Relaxed structures: CaAl2

In CaAl2, one Al atom in 32 was replaced by Cd or Pb. All runs used one cell of 48 atoms, in which the atoms and the lattice relaxed.

CaAl2 (Fd-3m), relaxed in r2SCAN+rVV10 (our DFT code):
{"group": "Fd-3m", "origin": 2, "cell": {"a": 7.968}, "sites": [["Al", "16c", 0, 0, 0], ["Ca", "8b", 0.125, 0.125, 0.625]]}

Cd substituting for Al in CaAl2 (Fd-3m), 1 in 32, relaxed in r2SCAN (our DFT code):
{"group": "R-3m", "cell": {"a": 11.309, "c": 27.723}, "sites": [["Al", "3a", 0, 0, 0], ["Al", "9d", 0, 0.5, 0.5], ["Al", "9e", 0, 0.5, 0], ["Al", "18h", 0.0833, 0.1666, 0.9167], ["Al", "18h", 0.0836, 0.1672, 0.4151], ["Al", "36i", 0, 0.2501, 0.25], ["Ca", "6c", 0, 0, 0.1875], ["Ca", "6c", 0, 0, 0.3119], ["Ca", "18h", 0.0001, 0.5001, 0.3125], ["Ca", "18h", 0.0019, 0.501, 0.8123], ["Cd", "3b", 0, 0, 0.5]]}

Cd substituting for Al in CaAl2 (Fd-3m), 1 in 32, relaxed in PBEsol (our DFT code):
{"group": "R-3m", "cell": {"a": 11.248, "c": 27.582}, "sites": [["Al", "3a", 0, 0, 0], ["Al", "9d", 0, 0.5, 0.5], ["Al", "9e", 0, 0.5, 0], ["Al", "18h", 0.0833, 0.1666, 0.9167], ["Al", "18h", 0.0835, 0.1669, 0.4153], ["Al", "36i", 0.0001, 0.2502, 0.25], ["Ca", "6c", 0, 0, 0.1875], ["Ca", "6c", 0, 0, 0.312], ["Ca", "18h", 0.0001, 0.5001, 0.3125], ["Ca", "18h", 0.0018, 0.5009, 0.8124], ["Cd", "3b", 0, 0, 0.5]]}

Cd substituting for Al in CaAl2 (Fd-3m), 1 in 32, relaxed in r2SCAN+rVV10 (our DFT code):
{"group": "R-3m", "cell": {"a": 11.285, "c": 27.649}, "sites": [["Al", "3a", 0, 0, 0], ["Al", "9d", 0, 0.5, 0.5], ["Al", "9e", 0, 0.5, 0], ["Al", "18h", 0.0833, 0.1666, 0.9167], ["Al", "18h", 0.0835, 0.1671, 0.415], ["Al", "36i", 0, 0.2501, 0.2499], ["Ca", "6c", 0, 0, 0.1875], ["Ca", "6c", 0, 0, 0.3119], ["Ca", "18h", 0, 0.5, 0.3125], ["Ca", "18h", 0.0019, 0.5009, 0.8123], ["Cd", "3b", 0, 0, 0.5]]}

Cd substituting for Al in CaAl2 (Fd-3m), 1 in 32, relaxed in LDA (CP2K):
{"group": "R-3m", "cell": {"a": 11.101, "c": 27.231}, "sites": [["Al", "3a", 0, 0, 0], ["Al", "9d", 0, 0.5, 0.5], ["Al", "9e", 0, 0.5, 0], ["Al", "18h", 0.0833, 0.1666, 0.9168], ["Al", "18h", 0.0834, 0.1667, 0.4152], ["Al", "36i", 0.0001, 0.2503, 0.25], ["Ca", "6c", 0, 0, 0.1875], ["Ca", "6c", 0, 0, 0.3119], ["Ca", "18h", 0.0002, 0.5001, 0.3125], ["Ca", "18h", 0.0015, 0.5007, 0.8124], ["Cd", "3b", 0, 0, 0.5]]}

Pb substituting for Al in CaAl2 (Fd-3m), 1 in 32, relaxed in r2SCAN (our DFT code):
{"group": "R-3m", "cell": {"a": 11.309, "c": 27.904}, "sites": [["Al", "3a", 0, 0, 0], ["Al", "9d", 0, 0.5, 0.5], ["Al", "9e", 0, 0.5, 0], ["Al", "18h", 0.0833, 0.1665, 0.9167], ["Al", "18h", 0.0846, 0.1693, 0.4122], ["Al", "36i", 0, 0.2501, 0.7502], ["Ca", "6c", 0, 0, 0.1873], ["Ca", "6c", 0, 0, 0.3111], ["Ca", "18h", 0.0009, 0.5004, 0.6872], ["Ca", "18h", 0.0019, 0.501, 0.812], ["Pb", "3b", 0, 0, 0.5]]}

Pb substituting for Al in CaAl2 (Fd-3m), 1 in 32, relaxed in PBEsol (our DFT code):
{"group": "R-3m", "cell": {"a": 11.251, "c": 27.756}, "sites": [["Al", "3a", 0, 0, 0], ["Al", "9d", 0, 0.5, 0.5], ["Al", "9e", 0, 0.5, 0], ["Al", "18h", 0.0833, 0.1666, 0.9167], ["Al", "18h", 0.0844, 0.1689, 0.4123], ["Al", "36i", 0, 0.2501, 0.7502], ["Ca", "6c", 0, 0, 0.1874], ["Ca", "6c", 0, 0, 0.3111], ["Ca", "18h", 0.0008, 0.5004, 0.6872], ["Ca", "18h", 0.002, 0.501, 0.8121], ["Pb", "3b", 0, 0, 0.5]]}

Pb substituting for Al in CaAl2 (Fd-3m), 1 in 32, relaxed in r2SCAN+rVV10 (our DFT code):
{"group": "R-3m", "cell": {"a": 11.284, "c": 27.83}, "sites": [["Al", "3a", 0, 0, 0], ["Al", "9d", 0, 0.5, 0.5], ["Al", "9e", 0, 0.5, 0], ["Al", "18h", 0.0833, 0.1665, "11/12"], ["Al", "18h", 0.0846, 0.1693, 0.4123], ["Al", "36i", 0.0001, 0.2502, 0.7502], ["Ca", "6c", 0, 0, 0.1873], ["Ca", "6c", 0, 0, 0.3111], ["Ca", "18h", 0.0009, 0.5004, 0.6872], ["Ca", "18h", 0.0019, 0.5009, 0.8121], ["Pb", "3b", 0, 0, 0.5]]}

Pb substituting for Al in CaAl2 (Fd-3m), 1 in 32, relaxed in LDA (CP2K):
{"group": "R-3m", "cell": {"a": 11.105, "c": 27.4}, "sites": [["Al", "3a", 0, 0, 0], ["Al", "9d", 0, 0.5, 0.5], ["Al", "9e", 0, 0.5, 0], ["Al", "18h", 0.0833, 0.1665, 0.9167], ["Al", "18h", 0.0845, 0.1689, 0.4123], ["Al", "36i", 0, 0.2502, 0.7502], ["Ca", "6c", 0, 0, 0.1873], ["Ca", "6c", 0, 0, 0.3111], ["Ca", "18h", 0.0008, 0.5004, 0.6872], ["Ca", "18h", 0.0013, 0.5006, 0.8121], ["Pb", "3b", 0, 0, 0.5]]}
